Relaxed structures: LaAlO3

Biaxial strain was applied to LaAlO3 in the (001) plane. Positive strain is tensile. The atoms and the rest of the lattice relaxed, so that the only stress is the imposed one.

LaAlO3 (Pm-3m), -1% biaxial strain in the (001) plane, relaxed in PBE (Quantum ESPRESSO):
{"group": "P4/mmm", "cell": {"a": 3.774, "c": 3.841}, "sites": [["Al", "1a", 0, 0, 0], ["La", "1d", 0.5, 0.5, 0.5], ["O", "1b", 0, 0, 0.5], ["O", "2f", 0, 0.5, 0]]}

LaAlO3 (Pm-3m), +1% biaxial strain in the (001) plane, relaxed in PBE (Quantum ESPRESSO):
{"group": "P4/mmm", "cell": {"a": 3.85, "c": 3.784}, "sites": [["Al", "1a", 0, 0, 0], ["La", "1d", 0.5, 0.5, 0.5], ["O", "1b", 0, 0, 0.5], ["O", "2f", 0, 0.5, 0]]}

LaAlO3 (Pm-3m), +2% biaxial strain in the (001) plane, relaxed in PBE (Quantum ESPRESSO):
{"group": "P4/mmm", "cell": {"a": 3.888, "c": 3.758}, "sites": [["Al", "1a", 0, 0, 0], ["La", "1d", 0.5, 0.5, 0.5], ["O", "1b", 0, 0, 0.5], ["O", "2f", 0, 0.5, 0]]}

LaAlO3 (Pm-3m), +2% biaxial strain in the (001) plane, other dimensions held, relaxed in PBE (Quantum ESPRESSO):
{"group": "P4/mmm", "cell": {"a": 3.888, "c": 3.812}, "sites": [["Al", "1a", 0, 0, 0], ["La", "1d", 0.5, 0.5, 0.5], ["O", "1b", 0, 0, 0.5], ["O", "2f", 0, 0.5, 0]]}
